Relaxed structures: Co5Pd3Si2Ge2

Hydrostatic pressure was applied to Co5Pd3Si2Ge2. The atoms and the lattice relaxed at each pressure.

Co5Pd3Si2Ge2 (Pmm2), at 1.5 GPa, spin-polarized, relaxed in PBE:
{"group": "Pmm2", "cell": {"a": 3.963, "b": 5.242, "c": 7.24}, "sites": [["Co", "1b", 0, 0.5, 0.6841], ["Co", "1c", 0.5, 0, 0.8243], ["Co", "1d", 0.5, 0.5, 0.1639], ["Co", "2g", 0, 0.2573, 0.9847], ["Ge", "1b", 0, 0.5, 0.3289], ["Ge", "1c", 0.5, 0, 0.1298], ["Pd", "1a", 0, 0, 0.3264], ["Pd", "2h", 0.5, 0.2535, 0.5166], ["Si", "1a", 0, 0, 0.6867], ["Si", "1d", 0.5, 0.5, 0.8533]]}

Co5Pd3Si2Ge2 (Pmm2), at 3 GPa, spin-polarized, relaxed in PBE:
{"group": "Pmm2", "cell": {"a": 3.959, "b": 5.226, "c": 7.212}, "sites": [["Co", "1b", 0, 0.5, 0.6835], ["Co", "1c", 0.5, 0, 0.8246], ["Co", "1d", 0.5, 0.5, 0.1637], ["Co", "2g", 0, 0.2572, 0.985], ["Ge", "1b", 0, 0.5, 0.3285], ["Ge", "1c", 0.5, 0, 0.1305], ["Pd", "1a", 0, 0, 0.3268], ["Pd", "2h", 0.5, 0.2535, 0.5163], ["Si", "1a", 0, 0, 0.687], ["Si", "1d", 0.5, 0.5, 0.8527]]}

Co5Pd3Si2Ge2 (Pmm2), at 4.5 GPa, spin-polarized, relaxed in PBE:
{"group": "Pmm2", "cell": {"a": 3.955, "b": 5.21, "c": 7.187}, "sites": [["Co", "1b", 0, 0.5, 0.6831], ["Co", "1c", 0.5, 0, 0.8249], ["Co", "1d", 0.5, 0.5, 0.1635], ["Co", "2g", 0, 0.2571, 0.9853], ["Ge", "1b", 0, 0.5, 0.3281], ["Ge", "1c", 0.5, 0, 0.1312], ["Pd", "1a", 0, 0, 0.3272], ["Pd", "2h", 0.5, 0.2535, 0.5161], ["Si", "1a", 0, 0, 0.6873], ["Si", "1d", 0.5, 0.5, 0.8521]]}
